Relaxed structures: Ni3Sn

In Ni3Sn, one Sn atom in 8 was replaced by Cr or W. All runs used one cell of 32 atoms, in which the atoms and the lattice relaxed.

Cr substituting for Sn in Ni3Sn (Pm-3m), 1 in 8, spin-polarized, relaxed in r2SCAN:
{"group": "Pm-3m", "cell": {"a": 7.34}, "sites": [["Cr", "1a", 0, 0, 0], ["Ni", "12i", 0, 0.2443, 0.2443], ["Ni", "12j", 0.2495, 0.2495, 0.5], ["Sn", "1b", 0.5, 0.5, 0.5], ["Sn", "3c", 0, 0.5, 0.5], ["Sn", "3d", 0, 0, 0.5]]}

Cr substituting for Sn in Ni3Sn (Pm-3m), 1 in 8, spin-polarized, relaxed in PBEsol:
{"group": "Pm-3m", "cell": {"a": 7.309}, "sites": [["Cr", "1a", 0, 0, 0], ["Ni", "12i", 0, 0.2416, 0.2416], ["Ni", "12j", 0.2491, 0.2491, 0.5], ["Sn", "1b", 0.5, 0.5, 0.5], ["Sn", "3c", 0, 0.5, 0.5], ["Sn", "3d", 0, 0, 0.5]]}

Cr substituting for Sn in Ni3Sn (Pm-3m), 1 in 8, spin-polarized, relaxed in r2SCAN+rVV10 (doubtful):
{"group": "Pm-3m", "cell": {"a": 7.312}, "sites": [["Cr", "1a", 0, 0, 0], ["Ni", "12i", 0, 0.2443, 0.2443], ["Ni", "12j", 0.2495, 0.2495, 0.5], ["Sn", "1b", 0.5, 0.5, 0.5], ["Sn", "3c", 0, 0.5, 0.5], ["Sn", "3d", 0, 0, 0.5]]}

Cr substituting for Sn in Ni3Sn (Pm-3m), 1 in 8, spin-polarized, relaxed in HISS (doubtful):
{"group": "Pm-3m", "cell": {"a": 7.303}, "sites": [["Cr", "1a", 0, 0, 0], ["Ni", "12i", 0, 0.248, 0.248], ["Ni", "12j", 0.2498, 0.2498, 0.5], ["Sn", "1b", 0.5, 0.5, 0.5], ["Sn", "3c", 0, 0.5, 0.5], ["Sn", "3d", 0, 0, 0.5]]}

Cr substituting for Sn in Ni3Sn (Pm-3m), 1 in 8, spin-polarized, relaxed in HSE06 (doubtful):
{"group": "Pm-3m", "cell": {"a": 7.391}, "sites": [["Cr", "1a", 0, 0, 0], ["Ni", "12i", 0, 0.2473, 0.2473], ["Ni", "12j", 0.25, 0.25, 0.5], ["Sn", "1b", 0.5, 0.5, 0.5], ["Sn", "3c", 0, 0.5, 0.5], ["Sn", "3d", 0, 0, 0.5]]}

W substituting for Sn in Ni3Sn (Pm-3m), 1 in 8, relaxed in r2SCAN:
{"group": "Pm-3m", "cell": {"a": 7.351}, "sites": [["Ni", "12i", 0, 0.2436, 0.2436], ["Ni", "12j", 0.2494, 0.2494, 0.5], ["Sn", "1b", 0.5, 0.5, 0.5], ["Sn", "3c", 0, 0.5, 0.5], ["Sn", "3d", 0, 0, 0.5], ["W", "1a", 0, 0, 0]]}

W substituting for Sn in Ni3Sn (Pm-3m), 1 in 8, relaxed in PBEsol:
{"group": "Pm-3m", "cell": {"a": 7.331}, "sites": [["Ni", "12i", 0, 0.2436, 0.2436], ["Ni", "12j", 0.2494, 0.2494, 0.5], ["Sn", "1b", 0.5, 0.5, 0.5], ["Sn", "3c", 0, 0.5, 0.5], ["Sn", "3d", 0, 0, 0.5], ["W", "1a", 0, 0, 0]]}

W substituting for Sn in Ni3Sn (Pm-3m), 1 in 8, relaxed in r2SCAN+rVV10:
{"group": "Pm-3m", "cell": {"a": 7.325}, "sites": [["Ni", "12i", 0, 0.2438, 0.2438], ["Ni", "12j", 0.2494, 0.2494, 0.5], ["Sn", "1b", 0.5, 0.5, 0.5], ["Sn", "3c", 0, 0.5, 0.5], ["Sn", "3d", 0, 0, 0.5], ["W", "1a", 0, 0, 0]]}

W substituting for Sn in Ni3Sn (Pm-3m), 1 in 8, relaxed in HISS:
{"group": "Pm-3m", "cell": {"a": 7.299}, "sites": [["Ni", "12i", 0, 0.2435, 0.2435], ["Ni", "12j", 0.2492, 0.2492, 0.5], ["Sn", "1b", 0.5, 0.5, 0.5], ["Sn", "3c", 0, 0.5, 0.5], ["Sn", "3d", 0, 0, 0.5], ["W", "1a", 0, 0, 0]]}

W substituting for Sn in Ni3Sn (Pm-3m), 1 in 8, relaxed in HSE06:
{"group": "Pm-3m", "cell": {"a": 7.341}, "sites": [["Ni", "12i", 0, 0.2433, 0.2433], ["Ni", "12j", 0.2493, 0.2493, 0.5], ["Sn", "1b", 0.5, 0.5, 0.5], ["Sn", "3c", 0, 0.5, 0.5], ["Sn", "3d", 0, 0, 0.5], ["W", "1a", 0, 0, 0]]}
